Relaxed structures: Li8CeO6

In Li8CeO6, every Ce atom was replaced by Zr or Hf. Each began in the structure of Li8CeO6, and the atoms and the lattice relaxed within its symmetry.

Li8CeO6 (R-3), relaxed in PBE (GPAW):
{"group": "R-3", "cell": {"a": 5.679, "c": 16.293}, "sites": [["Ce", "3a", 0, 0, 0], ["Li", "6c", 0, 0, 0.3569], ["Li", "18f", 0.0196, 0.3102, 0.21], ["O", "18f", 0.0078, 0.3583, 0.7518]]}

Li8HfO6 (R-3), relaxed in PBE (GPAW):
{"group": "R-3", "cell": {"a": 5.543, "c": 15.6}, "sites": [["Hf", "3a", 0, 0, 0], ["Li", "6c", 0, 0, 0.345], ["Li", "18f", 0.0192, 0.3755, 0.8789], ["O", "18f", 0.0118, 0.3147, 0.0806]]}

Li8HfO6 (R-3), held on the lattice of Li8CeO6, relaxed in PBEsol (VASP):
{"group": "R-3", "cell": {"a": 5.58, "c": 16.022}, "sites": [["Hf", "3a", 0, 0, 0], ["Li", "6c", 0, 0, 0.3478], ["Li", "18f", 0.0206, 0.6442, 0.8805], ["O", "18f", 0.0138, 0.7025, 0.0797]]}
